Relaxed structures: Sn2Si4C5Ge

One point defect at a time was put into Sn2Si4C5Ge: Si vacancy (site 1 of 4); Sn vacancy (site 2 of 2); H interstitial. The perfect cell has 36 atoms. Its lattice was held, and the atoms relaxed.

Sn2Si4C5Ge (P3m1), relaxed in r2SCAN (VASP):
{"group": "P3m1", "cell": {"a": 3.356, "c": 16.903}, "sites": [["C", "1a", 0, 0, 0.2022], ["C", "1a", 0, 0, 0.5265], ["C", "1c", "2/3", "1/3", 0.0563], ["C", "1c", "2/3", "1/3", 0.3826], ["C", "1c", "2/3", "1/3", 0.7066], ["Ge", "1a", 0, 0, 0.8838], ["Si", "1a", 0, 0, 0.0237], ["Si", "1c", "2/3", "1/3", 0.1691], ["Si", "1c", "2/3", "1/3", 0.4926], ["Si", "1c", "2/3", "1/3", 0.8164], ["Sn", "1a", 0, 0, 0.3331], ["Sn", "1a", 0, 0, 0.657]]}

Sn2Si4C5Ge (P3m1), relaxed in PBEsol (GPAW):
{"group": "P3m1", "cell": {"a": 3.345, "c": 16.926}, "sites": [["C", "1a", 0, 0, 0.2027], ["C", "1a", 0, 0, 0.5256], ["C", "1c", "2/3", "1/3", 0.0575], ["C", "1c", "2/3", "1/3", 0.382], ["C", "1c", "2/3", "1/3", 0.7047], ["Ge", "1a", 0, 0, 0.886], ["Si", "1a", 0, 0, 0.027], ["Si", "1c", "2/3", "1/3", 0.1705], ["Si", "1c", "2/3", "1/3", 0.492], ["Si", "1c", "2/3", "1/3", 0.8143], ["Sn", "1a", 0, 0, 0.3327], ["Sn", "1a", 0, 0, 0.6549]]}

A neutral Si vacancy (site 1 of 4) in Sn2Si4C5Ge (P3m1), 36-atom cell, relaxed in r2SCAN (VASP):
{"group": "P31m", "cell": {"a": 5.812, "c": 16.903}, "sites": [["C", "1a", 0, 0, 0.2865], ["C", "1a", 0, 0, 0.6173], ["C", "1a", 0, 0, 0.942], ["C", "2b", "1/3", "2/3", 0.2926], ["C", "2b", "1/3", "2/3", 0.6173], ["C", "2b", "1/3", "2/3", 0.9451], ["C", "3c", 0, 0.3338, 0.7976], ["C", "3c", 0, 0.3358, 0.4734], ["Ge", "3c", 0, 0.269, 0.1203], ["Si", "1a", 0, 0, 0.5062], ["Si", "1a", 0, 0, 0.83], ["Si", "2b", "1/3", "2/3", 0.1854], ["Si", "2b", "1/3", "2/3", 0.5063], ["Si", "2b", "1/3", "2/3", 0.8312], ["Si", "3c", 0, 0.3301, 0.9781], ["Sn", "3c", 0, 0.3226, 0.341], ["Sn", "3c", 0, 0.3337, 0.6657]]}

A neutral Si vacancy (site 1 of 4) in Sn2Si4C5Ge (P3m1), 36-atom cell, relaxed in PBEsol (GPAW):
{"group": "P31m", "cell": {"a": 5.794, "c": 16.926}, "sites": [["C", "1a", 0, 0, 0.2851], ["C", "1a", 0, 0, 0.6175], ["C", "1a", 0, 0, 0.9419], ["C", "2b", "1/3", "2/3", 0.2939], ["C", "2b", "1/3", "2/3", 0.6174], ["C", "2b", "1/3", "2/3", 0.9447], ["C", "3c", 0, 0.3338, 0.7972], ["C", "3c", 0, 0.3351, 0.4733], ["Ge", "3c", 0, 0.267, 0.1202], ["Si", "1a", 0, 0, 0.5061], ["Si", "1a", 0, 0, 0.8295], ["Si", "2b", "1/3", "2/3", 0.1864], ["Si", "2b", "1/3", "2/3", 0.506], ["Si", "2b", "1/3", "2/3", 0.8306], ["Si", "3c", 0, 0.3309, 0.9775], ["Sn", "3c", 0, 0.3216, 0.3416], ["Sn", "3c", 0, 0.3337, 0.666]]}

A neutral Sn vacancy (site 2 of 2) in Sn2Si4C5Ge (P3m1), 36-atom cell, relaxed in r2SCAN (VASP):
{"group": "P31m", "cell": {"a": 5.812, "c": 16.903}, "sites": [["C", "1a", 0, 0, 0.4744], ["C", "1a", 0, 0, 0.8257], ["C", "2b", "1/3", "2/3", 0.4739], ["C", "2b", "1/3", "2/3", 0.7964], ["C", "3c", 0, 0.6498, 0.9434], ["C", "3c", 0, 0.6681, 0.2942], ["C", "3c", 0, 0.672, 0.618], ["Ge", "1a", 0, 0, 0.1032], ["Ge", "2b", "1/3", "2/3", 0.1164], ["Si", "1a", 0, 0, 0.9433], ["Si", "2b", "1/3", "2/3", 0.9748], ["Si", "3c", 0, 0.6606, 0.8291], ["Si", "3c", 0, 0.6702, 0.51], ["Si", "3c", 0, 0.6812, 0.1862], ["Sn", "1a", 0, 0, 0.3464], ["Sn", "2b", "1/3", "2/3", 0.3451], ["Sn", "2b", "1/3", "2/3", 0.6667]]}

A neutral Sn vacancy (site 2 of 2) in Sn2Si4C5Ge (P3m1), 36-atom cell, relaxed in PBEsol (GPAW):
{"group": "P31m", "cell": {"a": 5.794, "c": 16.926}, "sites": [["C", "1a", 0, 0, 0.4747], ["C", "1a", 0, 0, 0.8237], ["C", "2b", "1/3", "2/3", 0.4754], ["C", "2b", "1/3", "2/3", 0.7954], ["C", "3c", 0, 0.6511, 0.9423], ["C", "3c", 0, 0.6682, 0.2959], ["C", "3c", 0, 0.6793, 0.6194], ["Ge", "1a", 0, 0, 0.1001], ["Ge", "2b", "1/3", "2/3", 0.116], ["Si", "1a", 0, 0, 0.9407], ["Si", "2b", "1/3", "2/3", 0.9733], ["Si", "3c", 0, 0.66, 0.8271], ["Si", "3c", 0, 0.6713, 0.5109], ["Si", "3c", 0, 0.6849, 0.1877], ["Sn", "1a", 0, 0, 0.3481], ["Sn", "2b", "1/3", "2/3", 0.3468], ["Sn", "2b", "1/3", "2/3", 0.6656]]}

A neutral H interstitial in Sn2Si4C5Ge (P3m1), 36-atom cell, relaxed in r2SCAN (VASP):
{"group": "P31m", "cell": {"a": 5.812, "c": 16.903}, "sites": [["C", "3c", 0, 0.3325, 0.9409], ["C", "3c", 0, 0.3334, 0.6165], ["C", "3c", 0, 0.3381, 0.2941], ["C", "3c", 0, 0.6664, 0.7955], ["C", "3c", 0, 0.6671, 0.4733], ["Ge", "3c", 0, 0.6438, 0.1131], ["H", "1a", 0, 0, 0.214], ["Si", "3c", 0, 0.3011, 0.1851], ["Si", "3c", 0, 0.3326, 0.8287], ["Si", "3c", 0, 0.3332, 0.5066], ["Si", "3c", 0, 0.6654, 0.9743], ["Sn", "3c", 0, 0.6666, 0.6652], ["Sn", "3c", 0, 0.669, 0.3429]]}

A neutral H interstitial in Sn2Si4C5Ge (P3m1), 36-atom cell, relaxed in PBEsol (GPAW):
{"group": "P31m", "cell": {"a": 5.794, "c": 16.926}, "sites": [["C", "3c", 0, 0.3327, 0.94], ["C", "3c", 0, 0.3334, 0.617], ["C", "3c", 0, 0.3383, 0.2955], ["C", "3c", 0, 0.6664, 0.7951], ["C", "3c", 0, 0.6671, 0.4738], ["Ge", "3c", 0, 0.6424, 0.1117], ["H", "1a", 0, 0, 0.2154], ["Si", "3c", 0, 0.301, 0.1865], ["Si", "3c", 0, 0.3329, 0.8275], ["Si", "3c", 0, 0.3332, 0.5068], ["Si", "3c", 0, 0.6655, 0.972], ["Sn", "3c", 0, 0.6666, 0.6655], ["Sn", "3c", 0, 0.6692, 0.3443]]}
